Relaxed structures: La2PtAu3Al4

One point defect at a time was put into La2PtAu3Al4: La vacancy; Au-on-La antisite. The perfect cell has 30 atoms. Its lattice was held, and the atoms relaxed.

La2PtAu3Al4 (P-4m2), relaxed in r2SCAN:
{"group": "P-4m2", "cell": {"a": 4.435, "c": 10.41}, "sites": [["Al", "1c", 0.5, 0.5, 0.5], ["Al", "1d", 0, 0, 0.5], ["Al", "2g", 0, 0.5, 0.8777], ["Au", "1b", 0.5, 0.5, 0], ["Au", "2g", 0, 0.5, 0.6319], ["La", "2g", 0, 0.5, 0.2479], ["Pt", "1a", 0, 0, 0]]}

La2PtAu3Al4 (P-4m2), relaxed in PBEsol:
{"group": "P-4m2", "cell": {"a": 4.41, "c": 10.31}, "sites": [["Al", "1c", 0.5, 0.5, 0.5], ["Al", "1d", 0, 0, 0.5], ["Al", "2g", 0, 0.5, 0.8761], ["Au", "1b", 0.5, 0.5, 0], ["Au", "2g", 0, 0.5, 0.6315], ["La", "2g", 0, 0.5, 0.2473], ["Pt", "1a", 0, 0, 0]]}

A neutral La vacancy in La2PtAu3Al4 (P-4m2), 30-atom cell, relaxed in r2SCAN:
29
Lattice="4.4351 -4.4351 0 8.8702 4.4351 0 0 0 10.4102" pbc="T T T"
Au 6.653 -2.218 0.007
Pt 4.435 0 0.013
Au 6.686 2.242 0.015
Au 11.054 2.193 0.015
Al 2.165 -0.03 1.269
Al 6.705 0.03 1.269
Al 11.088 0 1.325
La 4.457 -2.19 2.575
La 4.413 2.19 2.575
Au 2.236 0.023 3.825
Au 6.635 -0.023 3.825
Au 11.088 0 3.848
Al 6.653 -2.218 5.238
Al 4.435 0 5.234
Al 8.855 0.023 5.169
Al 6.682 2.199 5.165
Al 11.058 2.236 5.165
Al 8.885 4.412 5.169
Au 4.418 -2.225 6.598
Au 4.452 2.225 6.598
Au 8.87 2.218 6.584
La 2.217 0.009 7.827
La 6.653 -0.009 7.827
La 11.088 0 7.767
Al 8.87 2.218 9.132
Al 4.426 -2.222 9.171
Al 4.444 2.222 9.171
Pt 8.904 0.006 10.394
Pt 13.271 -0.006 10.394

A neutral La vacancy in La2PtAu3Al4 (P-4m2), 30-atom cell, relaxed in PBEsol:
29
Lattice="4.4096 -4.4096 0 8.8191 4.4095 0 0 0 10.3096" pbc="T T T"
Au 6.614 -2.205 0.01
Pt 4.41 0 0.018
Au 6.644 2.233 0.01
Au 10.994 2.177 0.01
Al 2.152 -0.033 1.269
Al 6.667 0.033 1.269
Al 11.024 0 1.324
La 4.436 -2.173 2.541
La 4.383 2.173 2.541
Au 2.224 0.024 3.792
Au 6.595 -0.024 3.792
Au 11.024 0 3.817
Al 0.016 -0.016 5.125
Al 8.803 0.016 5.125
Al 6.637 2.185 5.121
Al 11.001 2.224 5.121
Al 6.614 -2.205 5.189
Al 4.41 0 5.185
Au 4.394 -2.211 6.53
Au 4.425 2.211 6.53
Au 8.819 2.205 6.515
La 11.024 0 7.703
La 2.202 0.009 7.76
La 6.617 -0.009 7.76
Al 8.819 2.205 9.03
Al 4.403 -2.202 9.063
Al 4.417 2.202 9.063
Pt 8.853 0.001 10.287
Pt 13.195 -0.001 10.287

A neutral Au-on-La antisite in La2PtAu3Al4 (P-4m2), 30-atom cell, relaxed in r2SCAN:
30
Lattice="4.4351 -4.4351 0 8.8702 4.4351 0 0 0 10.4102" pbc="T T T"
Au 6.545 -2.257 0.01
Pt 4.366 -0.019 0.033
Pt 13.216 0.005 0.034
Pt 8.835 0.054 0.027
Au 6.647 2.254 0.047
Al 2.133 -0.024 1.298
Al 6.619 0.001 1.253
Al 11.033 0.041 1.313
Au 10.068 2.236 2.542
La 4.426 -2.181 2.601
La 8.798 -2.227 2.551
Au 6.59 -0.01 3.81
Au 11.005 -0.099 3.892
Au 2.187 0.112 3.901
Al 4.415 0.046 5.237
Al 8.769 0.01 5.224
Al 6.606 2.167 5.215
Al 10.935 2.225 5.175
Al 8.804 4.379 5.193
Al 6.643 -2.163 5.257
Au 4.358 -2.216 6.525
Au 8.793 2.204 6.616
Au 8.834 -2.202 6.666
La 2.18 0.009 7.803
La 11.036 0.009 7.797
La 6.595 0 7.889
Al 4.388 -2.241 9.102
Al 8.821 2.25 9.139
Al 8.81 -2.191 9.242
Au 11.055 2.236 10.286

A neutral Au-on-La antisite in La2PtAu3Al4 (P-4m2), 30-atom cell, relaxed in PBEsol:
30
Lattice="4.4096 -4.4096 0 8.8191 4.4095 0 0 0 10.3096" pbc="T T T"
Au 6.512 -2.238 0.012
Pt 4.341 -0.019 0.024
Pt 13.147 0.005 0.034
Pt 8.797 0.067 0.04
Au 6.607 2.238 0.041
Al 2.124 -0.023 1.294
Al 6.583 0.002 1.255
Al 10.983 0.029 1.322
La 8.744 -2.215 2.522
Au 9.929 2.219 2.513
La 4.389 -2.167 2.567
Au 6.549 -0.011 3.777
Au 10.946 -0.085 3.858
Au 2.179 0.097 3.85
Al 10.882 2.214 5.126
Al 8.762 4.355 5.14
Al 6.599 -2.159 5.203
Al 4.385 0.045 5.185
Al 8.722 0.01 5.173
Al 6.565 2.158 5.168
Au 4.332 -2.204 6.458
Au 8.746 2.192 6.549
Au 8.78 -2.189 6.597
La 2.173 0.009 7.74
La 10.977 0.009 7.726
La 6.559 0.003 7.815
Al 4.37 -2.23 8.996
Al 8.775 2.241 9.042
Al 8.763 -2.167 9.139
Au 11.002 2.212 10.2
